Crystal record: LaAg2Zn2 (I4/mmm)

The starting structure is a calculated one from the Open Quantum Materials Database.

Method
The geometry is from r2SCAN (our DFT code, 500 eV cutoff) under symmetry constraints. Single-point runs followed with the hybrid HSE06 (our DFT code). Values from PBEsol (our DFT code) and the machine-learned potential MACE-MPA-0 follow a separate relaxation.

Computing times, on virtual CPUs of a shared AMD EPYC server
Method | k-points | One run
r2SCAN (our DFT code) | 10×10×10 | 54 s on 1 CPU
r2SCAN (VASP) | 10×10×10 | not given
PBEsol (our DFT code) | 10×10×10 | 37 s on 1 CPU
v2-sregTM (VASP) | 10×10×10 | not given
r2SCAN+SOC (our DFT code) | 10×10×10 | 74 s on 2 CPUs
HSE12s (our DFT code) | 10×10×10 | 66 s on 12 CPUs
HSE06 (our DFT code) | 10×10×10 | 50 s on 12 CPUs
MACE-MPA-0 | n/a | under 1 s on 1 CPU
One run is the wall time to compute the 5-atom cell from scratch, at fixed geometry with those k-points, plus any analysis of its bands, orbitals and charges, which differs between methods.

HSE06 tends to make a metal's bands too wide and its moments too large, so a GGA is often nearer to measurement. The density of states is a broadened average over interpolated bands, and can be 20% or more from the value at the Fermi level itself.

Structure
The crystal is tetragonal (I4/mmm). Its primitive cell in extended XYZ format, in Å:
5
Lattice="0 -4.3314 0 -4.3314 0 0 2.1657 -2.1657 -5.5472" pbc="T T T"
Zn -2.166 -2.166 -1.255
Zn 0 -4.331 -4.292
Ag -2.166 -4.331 -2.774
Ag 0 -2.166 -2.774
La 0 0 0

Stability
At 0 K, PBEsol finds no imaginary vibration at the zone centre.

Properties
Formation energy (eV/atom): r2SCAN gives −0.256, PBEsol gives −0.235, MACE-MPA-0 gives −0.263
Volume per atom (Å³): r2SCAN gives 20.81, PBEsol gives 20.07, MACE-MPA-0 gives 21.28
Bulk modulus (GPa): PBEsol gives 79, MACE-MPA-0 gives 58
Density of states at E_F (states/eV per atom): r2SCAN gives 0.71, HSE06 gives 0.59, PBEsol gives 0.75
Shear modulus (GPa): MACE-MPA-0 gives 13
Debye temperature from elasticity (K): MACE-MPA-0 gives 161
Highest phonon at Γ (cm⁻¹): PBEsol gives 203, MACE-MPA-0 gives 178

It has no band gap in r2SCAN. It has none in HSE12s or HSE06 either. Local-orbital PBEsol in the program SIESTA disagrees on the Debye temperature from elasticity, giving 208 K.